Relaxed structures: Pd8Al

The outermost plane of Al on both faces of a (001) film of Pd8Al was replaced by Si, Ga or In. The film has 36 atoms in its cell. They relaxed, at the in-plane lattice that an earlier step gave it.

A (001) film of Pd8Al, about 8 Å thick, relaxed in PBEsol:
36
Lattice="8.2001 0 0 0 8.2001 0 0 0 18.7774" pbc="T T F"
Pd 1.337 1.337 6.533
Pd 6.863 1.337 6.533
Pd 4.1 1.46 6.511
Pd 1.46 4.1 6.511
Pd 6.74 4.1 6.511
Pd 4.1 6.74 6.511
Pd 1.337 6.863 6.533
Pd 6.863 6.863 6.533
Al 4.1 4.1 6.728
Al 0 0 8.367
Pd 2.724 0 8.415
Pd 5.476 0 8.415
Pd 0 2.724 8.415
Pd 0 5.476 8.415
Pd 2.75 2.75 8.452
Pd 5.45 2.75 8.452
Pd 2.75 5.45 8.452
Pd 5.45 5.45 8.452
Pd 1.35 1.35 10.326
Pd 6.85 1.35 10.326
Pd 1.35 6.85 10.326
Pd 6.85 6.85 10.326
Pd 4.1 1.376 10.363
Pd 1.376 4.1 10.363
Al 4.1 4.1 10.411
Pd 6.824 4.1 10.363
Pd 4.1 6.824 10.363
Al 0 0 12.049
Pd 2.763 2.763 12.245
Pd 5.437 2.763 12.245
Pd 2.763 5.437 12.245
Pd 5.437 5.437 12.245
Pd 2.64 0 12.266
Pd 5.561 0 12.266
Pd 0 2.64 12.266
Pd 0 5.561 12.266

A (001) film of Pd8Al, about 8 Å thick, relaxed in r2SCAN:
36
Lattice="8.2001 0 0 0 8.2001 0 0 0 18.7774" pbc="T T F"
Pd 4.1 1.513 6.442
Pd 1.513 4.1 6.442
Pd 6.687 4.1 6.442
Pd 4.1 6.687 6.442
Pd 1.336 1.336 6.476
Pd 6.864 1.336 6.476
Pd 1.336 6.864 6.476
Pd 6.864 6.864 6.476
Al 4.1 4.1 6.712
Al 0 0 8.341
Pd 2.724 0 8.387
Pd 5.476 0 8.387
Pd 0 2.724 8.387
Pd 2.752 2.752 8.45
Pd 5.448 2.752 8.45
Pd 2.752 5.448 8.45
Pd 5.448 5.448 8.45
Pd 0 5.476 8.387
Pd 1.348 1.348 10.328
Pd 6.852 1.348 10.328
Pd 1.348 6.852 10.328
Pd 6.852 6.852 10.328
Pd 4.1 1.376 10.39
Pd 1.376 4.1 10.39
Al 4.1 4.1 10.437
Pd 6.824 4.1 10.39
Pd 4.1 6.824 10.39
Al 0 0 12.065
Pd 2.587 0 12.335
Pd 5.613 0 12.335
Pd 0 2.587 12.335
Pd 2.764 2.764 12.302
Pd 5.436 2.764 12.302
Pd 2.764 5.436 12.302
Pd 5.436 5.436 12.302
Pd 0 5.613 12.335

A (001) film of Pd8Al, about 8 Å thick, with Si for the outermost Al, relaxed in PBEsol:
36
Lattice="8.2001 0 0 0 8.2001 0 0 0 18.755" pbc="T T F"
Pd 1.341 1.341 6.517
Pd 6.859 1.341 6.517
Pd 4.1 1.69 6.453
Pd 1.69 4.1 6.453
Pd 6.51 4.1 6.453
Pd 4.1 6.51 6.453
Pd 1.341 6.859 6.517
Pd 6.859 6.859 6.517
Si 4.1 4.1 6.842
Al 0 0 8.3
Pd 2.775 0 8.34
Pd 5.425 0 8.34
Pd 0 2.775 8.34
Pd 0 5.425 8.34
Pd 2.763 2.763 8.517
Pd 5.437 2.763 8.517
Pd 2.763 5.437 8.517
Pd 5.437 5.437 8.517
Pd 1.337 1.337 10.238
Pd 6.863 1.337 10.238
Pd 1.337 6.863 10.238
Pd 6.863 6.863 10.238
Pd 4.1 1.325 10.415
Pd 1.325 4.1 10.415
Pd 6.875 4.1 10.415
Pd 4.1 6.875 10.415
Al 4.1 4.1 10.455
Si 0 0 11.913
Pd 2.759 2.759 12.238
Pd 5.441 2.759 12.238
Pd 2.759 5.441 12.238
Pd 5.441 5.441 12.238
Pd 2.41 0 12.302
Pd 5.79 0 12.302
Pd 0 2.41 12.302
Pd 0 5.79 12.302

A (001) film of Pd8Al, about 8 Å thick, with Si for the outermost Al, relaxed in r2SCAN:
36
Lattice="8.2001 0 0 0 8.2001 0 0 0 18.755" pbc="T T F"
Pd 4.1 1.773 6.353
Pd 1.773 4.1 6.353
Pd 6.427 4.1 6.353
Pd 4.1 6.427 6.353
Pd 1.338 1.338 6.465
Pd 6.862 1.338 6.465
Pd 1.338 6.862 6.465
Pd 6.862 6.862 6.465
Si 4.1 4.1 6.849
Al 0 0 8.285
Pd 2.777 0 8.306
Pd 5.424 0 8.306
Pd 0 2.777 8.306
Pd 0 5.424 8.306
Pd 2.762 2.762 8.509
Pd 5.438 2.762 8.509
Pd 2.762 5.438 8.509
Pd 5.438 5.438 8.509
Pd 1.338 1.338 10.246
Pd 6.862 1.338 10.246
Pd 1.338 6.862 10.246
Pd 6.862 6.862 10.246
Pd 4.1 1.324 10.449
Pd 1.324 4.1 10.449
Pd 6.877 4.1 10.449
Pd 4.1 6.877 10.449
Al 4.1 4.1 10.47
Si 0 0 11.906
Pd 2.762 2.762 12.29
Pd 5.438 2.762 12.29
Pd 2.762 5.438 12.29
Pd 5.438 5.438 12.29
Pd 2.327 0 12.402
Pd 5.873 0 12.402
Pd 0 2.327 12.402
Pd 0 5.873 12.402

A (001) film of Pd8Al, about 8 Å thick, with Ga for the outermost Al, relaxed in PBEsol:
36
Lattice="8.2001 0 0 0 8.2001 0 0 0 18.755" pbc="T T F"
Pd 1.335 1.335 6.524
Pd 6.865 1.335 6.524
Pd 4.1 1.426 6.513
Pd 1.426 4.1 6.513
Pd 6.774 4.1 6.513
Pd 4.1 6.774 6.513
Pd 1.335 6.865 6.524
Pd 6.865 6.865 6.524
Ga 4.1 4.1 6.617
Al 0 0 8.355
Pd 2.715 0 8.415
Pd 5.485 0 8.415
Pd 0 2.715 8.415
Pd 2.754 2.754 8.433
Pd 5.446 2.754 8.433
Pd 2.754 5.446 8.433
Pd 5.446 5.446 8.433
Pd 0 5.485 8.415
Pd 1.346 1.346 10.322
Pd 6.854 1.346 10.322
Pd 4.1 1.385 10.34
Pd 1.385 4.1 10.34
Pd 6.815 4.1 10.34
Pd 4.1 6.815 10.34
Pd 1.346 6.854 10.322
Pd 6.854 6.854 10.322
Al 4.1 4.1 10.4
Ga 0 0 12.138
Pd 2.674 0 12.242
Pd 5.526 0 12.242
Pd 0 2.674 12.242
Pd 2.765 2.765 12.231
Pd 5.435 2.765 12.231
Pd 2.765 5.435 12.231
Pd 5.435 5.435 12.231
Pd 0 5.526 12.242

A (001) film of Pd8Al, about 8 Å thick, with Ga for the outermost Al, relaxed in r2SCAN:
36
Lattice="8.2001 0 0 0 8.2001 0 0 0 18.755" pbc="T T F"
Pd 4.1 1.455 6.45
Pd 1.455 4.1 6.45
Pd 6.745 4.1 6.45
Pd 4.1 6.745 6.45
Pd 1.334 1.334 6.466
Pd 6.867 1.334 6.466
Pd 1.334 6.867 6.466
Pd 6.867 6.867 6.466
Ga 4.1 4.1 6.606
Al 0 0 8.33
Pd 2.711 0 8.392
Pd 5.489 0 8.392
Pd 0 2.711 8.392
Pd 2.754 2.754 8.424
Pd 5.446 2.754 8.424
Pd 2.754 5.446 8.424
Pd 5.446 5.446 8.424
Pd 0 5.489 8.392
Pd 1.346 1.346 10.331
Pd 6.854 1.346 10.331
Pd 1.346 6.854 10.331
Pd 6.854 6.854 10.331
Pd 4.1 1.389 10.363
Pd 1.389 4.1 10.363
Al 4.1 4.1 10.425
Pd 6.811 4.1 10.363
Pd 4.1 6.811 10.363
Ga 0 0 12.149
Pd 2.645 0 12.305
Pd 5.555 0 12.305
Pd 0 2.645 12.305
Pd 2.766 2.766 12.289
Pd 5.434 2.766 12.289
Pd 2.766 5.434 12.289
Pd 5.434 5.434 12.289
Pd 0 5.555 12.305

A (001) film of Pd8Al, about 8 Å thick, with In for the outermost Al, relaxed in PBEsol:
36
Lattice="8.2001 0 0 0 8.2001 0 0 0 18.755" pbc="T T F"
In 4.1 4.1 6.29
Pd 1.335 1.335 6.522
Pd 6.865 1.335 6.522
Pd 4.1 1.356 6.52
Pd 1.356 4.1 6.52
Pd 6.844 4.1 6.52
Pd 4.1 6.844 6.52
Pd 1.335 6.865 6.522
Pd 6.865 6.865 6.522
Al 0 0 8.369
Pd 2.697 0 8.435
Pd 5.503 0 8.435
Pd 0 2.697 8.435
Pd 2.755 2.755 8.409
Pd 5.446 2.755 8.409
Pd 2.755 5.446 8.409
Pd 5.446 5.446 8.409
Pd 0 5.503 8.435
Pd 1.346 1.346 10.346
Pd 6.855 1.346 10.346
Pd 4.1 1.403 10.32
Pd 1.403 4.1 10.32
Pd 6.797 4.1 10.32
Pd 4.1 6.797 10.32
Pd 1.346 6.855 10.346
Pd 6.855 6.855 10.346
Al 4.1 4.1 10.386
Pd 2.744 0 12.235
Pd 5.456 0 12.235
Pd 0 2.744 12.235
Pd 2.765 2.765 12.233
Pd 5.435 2.765 12.233
Pd 2.765 5.435 12.233
Pd 5.435 5.435 12.233
Pd 0 5.456 12.235
In 0 0 12.465

A (001) film of Pd8Al, about 8 Å thick, with In for the outermost Al, relaxed in r2SCAN:
36
Lattice="8.2001 0 0 0 8.2001 0 0 0 18.755" pbc="T T F"
In 4.1 4.1 6.254
Pd 1.334 1.334 6.463
Pd 6.866 1.334 6.463
Pd 4.1 1.364 6.461
Pd 1.364 4.1 6.461
Pd 6.836 4.1 6.461
Pd 4.1 6.836 6.461
Pd 1.334 6.866 6.463
Pd 6.866 6.866 6.463
Al 0 0 8.346
Pd 2.688 0 8.418
Pd 5.513 0 8.418
Pd 0 2.688 8.418
Pd 2.755 2.755 8.394
Pd 5.445 2.755 8.394
Pd 2.755 5.445 8.394
Pd 5.445 5.445 8.394
Pd 0 5.513 8.418
Pd 4.1 1.412 10.337
Pd 1.412 4.1 10.337
Pd 6.788 4.1 10.337
Pd 4.1 6.788 10.337
Pd 1.345 1.345 10.361
Pd 6.855 1.345 10.361
Al 4.1 4.1 10.409
Pd 1.345 6.855 10.361
Pd 6.855 6.855 10.361
Pd 2.736 0 12.294
Pd 5.464 0 12.294
Pd 0 2.736 12.294
Pd 2.766 2.766 12.292
Pd 5.434 2.766 12.292
Pd 2.766 5.434 12.292
Pd 5.434 5.434 12.292
Pd 0 5.464 12.294
In 0 0 12.501
